Relaxed structures: K3Au3As2

In K3Au3As2, a fraction x of the Au atoms was replaced by Ag. Every composition used one cell of 8 atoms with 3 of these sites, and the atoms and the lattice relaxed.

K3Au3As2 (R-3m), relaxed in PBEsol (VASP):
{"group": "R-3m", "cell": {"a": 6.053, "c": 20.289}, "sites": [["As", "6c", 0, 0, 0.2552], ["Au", "9d", 0, 0.5, 0.5], ["K", "3a", 0, 0, 0], ["K", "6c", 0, 0, 0.4148]]}

K3Au3As2 (R-3m), relaxed in LAK (VASP):
{"group": "R-3m", "cell": {"a": 6.423, "c": 19.901}, "sites": [["As", "6c", 0, 0, 0.2526], ["Au", "9d", 0, 0.5, 0.5], ["K", "3a", 0, 0, 0], ["K", "6c", 0, 0, 0.4155]]}

K3Au3As2 (R-3m), relaxed in PBEsol+D3 (SIESTA):
{"group": "R-3m", "cell": {"a": 5.919, "c": 20.153}, "sites": [["As", "6c", 0, 0, 0.2598], ["Au", "9d", 0, 0.5, 0.5], ["K", "3a", 0, 0, 0], ["K", "6c", 0, 0, 0.4156]]}

K3AgAu2As2 (C2/m), relaxed in PBEsol (VASP):
{"group": "C2/m", "cell": {"a": 10.226, "b": 6.094, "c": 7.572, "beta": 114.78}, "sites": [["Ag", "2c", 0, 0, 0.5], ["As", "4i", 0.245, 0.5, 0.2342], ["Au", "4f", 0.25, 0.25, 0.5], ["K", "2a", 0, 0, 0], ["K", "4i", 0.0871, 0.5, 0.7611]]}

K3AgAu2As2 (C2/m), relaxed in r2SCAN (VASP):
{"group": "C2/m", "cell": {"a": 10.303, "b": 6.212, "c": 7.586, "beta": 114.41}, "sites": [["Ag", "2c", 0, 0, 0.5], ["As", "4i", 0.2454, 0.5, 0.2367], ["Au", "4f", 0.25, 0.25, 0.5], ["K", "2a", 0, 0, 0], ["K", "4i", 0.0875, 0.5, 0.7613]]}

K3AgAu2As2 (C2/m), relaxed in LAK (VASP):
{"group": "C2/m", "cell": {"a": 10.421, "b": 6.58, "c": 7.436, "beta": 112.81}, "sites": [["Ag", "2c", 0, 0, 0.5], ["As", "4i", 0.247, 0.5, 0.2391], ["Au", "4f", 0.25, 0.25, 0.5], ["K", "2a", 0, 0, 0], ["K", "4i", 0.0865, 0.5, 0.7626]]}

K3AgAu2As2 (C2/m), relaxed in PBEsol+D3 (SIESTA):
{"group": "C2/m", "cell": {"a": 10.026, "b": 5.969, "c": 7.499, "beta": 114.56}, "sites": [["Ag", "2c", 0, 0, 0.5], ["As", "4i", 0.2422, 0.5, 0.2221], ["Au", "4f", 0.25, 0.25, 0.5], ["K", "2a", 0, 0, 0], ["K", "4i", 0.0866, 0.5, 0.7589]]}

K3Ag2AuAs2 (C2/m), relaxed in PBEsol (VASP):
{"group": "C2/m", "cell": {"a": 10.412, "b": 5.894, "c": 7.877, "beta": 117.69}, "sites": [["Ag", "4f", 0.25, 0.25, 0.5], ["As", "4i", 0.2443, 0.5, 0.2343], ["Au", "2c", 0, 0, 0.5], ["K", "2a", 0, 0, 0], ["K", "4i", 0.089, 0.5, 0.7666]]}

K3Ag2AuAs2 (C2/m), relaxed in PBEsol+D3 (SIESTA):
{"group": "C2/m", "cell": {"a": 10.218, "b": 5.772, "c": 7.804, "beta": 117.51}, "sites": [["Ag", "4f", 0.25, 0.25, 0.5], ["As", "4i", 0.2392, 0.5, 0.2234], ["Au", "2c", 0, 0, 0.5], ["K", "2a", 0, 0, 0], ["K", "4i", 0.0884, 0.5, 0.7647]]}

K3Ag3As2 (R-3m), relaxed in LAK (VASP):
{"group": "R-3m", "cell": {"a": 6.083, "c": 21.771}, "sites": [["Ag", "9d", 0, 0.5, 0.5], ["As", "6c", 0, 0, 0.2553], ["K", "3a", 0, 0, 0], ["K", "6c", 0, 0, 0.4068]]}

K3Ag3As2 (R-3m), relaxed in TM (VASP):
{"group": "R-3m", "cell": {"a": 5.877, "c": 21.273}, "sites": [["Ag", "9d", 0, 0.5, 0.5], ["As", "6c", 0, 0, 0.2564], ["K", "3a", 0, 0, 0], ["K", "6c", 0, 0, 0.4101]]}

K3Ag3As2 (R-3m), relaxed in PBEsol+D3 (SIESTA):
{"group": "R-3m", "cell": {"a": 5.812, "c": 21.023}, "sites": [["Ag", "9d", 0, 0.5, 0.5], ["As", "6c", 0, 0, 0.2582], ["K", "3a", 0, 0, 0], ["K", "6c", 0, 0, 0.4099]]}
